Relaxed structures: TaW2ReS8

In TaW2ReS8, every W atom was replaced by V or Nb. Each began in the structure of TaW2ReS8, and the atoms and the lattice relaxed within its symmetry.

TaW2ReS8 (P2/m), unstable to distortion according to a learned potential, relaxed in optB88-vdW (CP2K):
{"group": "P2/m", "cell": {"a": 5.639, "b": 3.26, "c": 12.305, "beta": 98.58}, "sites": [["Re", "1g", 0.5, 0, 0.5], ["S", "2m", 0.1269, 0, 0.3732], ["S", "2m", 0.3795, 0, 0.1287], ["S", "2n", 0.1268, 0.5, 0.87], ["S", "2n", 0.3758, 0.5, 0.627], ["Ta", "1a", 0, 0, 0], ["W", "1e", 0.5, 0.5, 0], ["W", "1f", 0, 0.5, 0.5]]}

TaV2ReS8 (P2/m), unstable to distortion according to a learned potential, relaxed in rev-vdW-DF2 (VASP):
{"group": "P2/m", "cell": {"a": 5.561, "b": 3.206, "c": 12.134, "beta": 98.96}, "sites": [["Re", "1g", 0.5, 0, 0.5], ["S", "2m", 0.1191, 0, 0.3759], ["S", "2m", 0.3861, 0, 0.1254], ["S", "2n", 0.1332, 0.5, 0.8703], ["S", "2n", 0.3708, 0.5, 0.6266], ["Ta", "1a", 0, 0, 0], ["V", "1e", 0.5, 0.5, 0], ["V", "1f", 0, 0.5, 0.5]]}

TaV2ReS8 (P2/m), unstable to distortion according to a learned potential, relaxed in optB88-vdW (CP2K):
{"group": "P2/m", "cell": {"a": 5.642, "b": 3.258, "c": 12.197, "beta": 98.94}, "sites": [["Re", "1g", 0.5, 0, 0.5], ["S", "2m", 0.1215, 0, 0.3777], ["S", "2m", 0.3832, 0, 0.1237], ["S", "2n", 0.1321, 0.5, 0.8725], ["S", "2n", 0.3712, 0.5, 0.6244], ["Ta", "1a", 0, 0, 0], ["V", "1e", 0.5, 0.5, 0], ["V", "1f", 0, 0.5, 0.5]]}

TaNb2ReS8 (P2/m), unstable to distortion according to a learned potential, relaxed in rev-vdW-DF2 (VASP):
{"group": "P2/m", "cell": {"a": 5.691, "b": 3.288, "c": 12.268, "beta": 98.89}, "sites": [["Nb", "1e", 0.5, 0.5, 0], ["Nb", "1f", 0, 0.5, 0.5], ["Re", "1g", 0.5, 0, 0.5], ["S", "2m", 0.1295, 0, 0.3709], ["S", "2m", 0.3754, 0, 0.1301], ["S", "2n", 0.122, 0.5, 0.8703], ["S", "2n", 0.3831, 0.5, 0.6271], ["Ta", "1a", 0, 0, 0]]}

TaNb2ReS8 (P2/m), unstable to distortion according to a learned potential, relaxed in optB88-vdW (CP2K):
{"group": "P2/m", "cell": {"a": 5.769, "b": 3.334, "c": 12.342, "beta": 98.89}, "sites": [["Nb", "1e", 0.5, 0.5, 0], ["Nb", "1f", 0, 0.5, 0.5], ["Re", "1g", 0.5, 0, 0.5], ["S", "2m", 0.131, 0, 0.3726], ["S", "2m", 0.3729, 0, 0.1288], ["S", "2n", 0.1211, 0.5, 0.8722], ["S", "2n", 0.3835, 0.5, 0.625], ["Ta", "1a", 0, 0, 0]]}

TaV2ReS8 (P2/m), held on the lattice of TaW2ReS8, relaxed in r2SCAN+D3(BJ) (VASP):
{"group": "P2/m", "cell": {"a": 5.602, "b": 3.237, "c": 12.176, "beta": 98.65}, "sites": [["Re", "1g", 0.5, 0, 0.5], ["S", "2m", 0.1218, 0, 0.3792], ["S", "2m", 0.3831, 0, 0.1225], ["S", "2n", 0.1347, 0.5, 0.8735], ["S", "2n", 0.369, 0.5, 0.623], ["Ta", "1a", 0, 0, 0], ["V", "1e", 0.5, 0.5, 0], ["V", "1f", 0, 0.5, 0.5]]}

TaV2ReS8 (P2/m), held on the lattice of TaW2ReS8, relaxed in rev-vdW-DF2 (VASP):
{"group": "P2/m", "cell": {"a": 5.554, "b": 3.216, "c": 12.204, "beta": 98.56}, "sites": [["Re", "1g", 0.5, 0, 0.5], ["S", "2m", 0.1205, 0, 0.3768], ["S", "2m", 0.3846, 0, 0.1246], ["S", "2n", 0.1346, 0.5, 0.8712], ["S", "2n", 0.3693, 0.5, 0.6256], ["Ta", "1a", 0, 0, 0], ["V", "1e", 0.5, 0.5, 0], ["V", "1f", 0, 0.5, 0.5]]}

TaV2ReS8 (P2/m), held on the lattice of TaW2ReS8, relaxed in optB88-vdW (CP2K):
{"group": "P2/m", "cell": {"a": 5.639, "b": 3.26, "c": 12.305, "beta": 98.58}, "sites": [["Re", "1g", 0.5, 0, 0.5], ["S", "2m", 0.1229, 0, 0.3787], ["S", "2m", 0.3817, 0, 0.1226], ["S", "2n", 0.1335, 0.5, 0.8736], ["S", "2n", 0.3697, 0.5, 0.6233], ["Ta", "1a", 0, 0, 0], ["V", "1e", 0.5, 0.5, 0], ["V", "1f", 0, 0.5, 0.5]]}
